Relaxed structures: Bi2O3

In Bi2O3, every Bi atom was replaced by Sc, In or Sb. Each began in the structure of Bi2O3, and the atoms and the lattice relaxed within its symmetry.

Bi2O3 (Fdd2), relaxed in PBE+D3(BJ):
{"group": "Fdd2", "cell": {"a": 10.983, "b": 17.12, "c": 3.504}, "sites": [["Bi", "16b", 0.115, 0.3024, 0.9594], ["O", "8a", 0, 0, 0.2746], ["O", "16b", 0.0277, 0.1869, 0.9998]]}

Sc2O3 (Fdd2), relaxed in PBE+D3(BJ):
{"group": "Fdd2", "cell": {"a": 10.001, "b": 14.555, "c": 3.039}, "sites": [["O", "8a", 0, 0, 0.7264], ["O", "16b", 0.0206, 0.3269, 0.526], ["Sc", "16b", 0.1184, 0.1941, 0.5143]]}

In2O3 (Fdd2), relaxed in PBE+D3(BJ):
{"group": "Fdd2", "cell": {"a": 10.408, "b": 15.042, "c": 3.191}, "sites": [["In", "16b", 0.1195, 0.3059, 0.9879], ["O", "8a", 0, 0, 0.2926], ["O", "16b", 0.02, 0.1718, 0.9623]]}

Sb2O3 (Fdd2), relaxed in PBE+D3(BJ):
{"group": "Fdd2", "cell": {"a": 9.609, "b": 18.4, "c": 4.539}, "sites": [["O", "8a", 0, 0, 0.3987], ["O", "16b", 0.0345, 0.2045, 0.0309], ["Sb", "16b", 0.0971, 0.3, 0.8662]]}
